Computed properties of Ti2W3Cu (C2)

The starting structure is that of Ti (Fm-3m), with 1/2 of the Ti replaced by W and 1/6 of the Ti replaced by Cu in one ordered arrangement.

Method
PBEsol: plane-wave DFT (VASP), gave the structure
PET-OMAD-S: machine-learned potential, relaxed for itself

Computing times, on virtual CPUs of a shared server
Method | k-points | One run
PBEsol (VASP) | 9×9×8 | 3.4 min on 2 CPUs
r2SCAN (VASP) | 9×9×8 | 3.2 min on 8 CPUs
PET-OMAD-S | n/a | under 1 s on 1 CPU
One run is the wall time to compute the 6-atom cell from scratch, at fixed geometry with those k-points, plus any analysis of its bands, orbitals and charges, which differs between methods.

A machine-learned potential finds that this structure, once disturbed, distorts and gains at least 94 meV per atom. The density of states is a broadened average over interpolated bands, and can be 20% or more from the value at the Fermi level itself. The k-mesh alone can make changes of about 3% in the density of states, so its trend here is hardly resolved.

Structure
{"space_group": "C2 (No. 5)", "abc_angstrom": [5.143, 8.061, 4.989], "angles": [90, 117.56, 90], "sites": [["Ti", "2b", 0, 0.4962, 0.5], ["Ti", "2a", 0, 0.3325, 0], ["Cu", "2a", 0, 0.0044, 0], ["W", "2a", 0, 0.6739, 0], ["W", "2b", 0, 0.1591, 0.5], ["W", "2b", 0, 0.834, 0.5]]}

Stability
At 0 K, PET-OMAD-S finds it unstable against strain. In PBEsol it is unstable against its elements.

Properties
Method | Formation energy (eV/atom) | Volume per atom (Å³) | Density of states at E_F (states/eV per atom)
PBEsol | 0.217 | 15.28 | 1.05
PET-OMAD-S | 0.212 | 15.26 | n/a

It has no band gap in PBEsol, and the states at the Fermi level are mainly W d and Ti d. The force field EAM has no result, as it relaxes the crystal to another structure.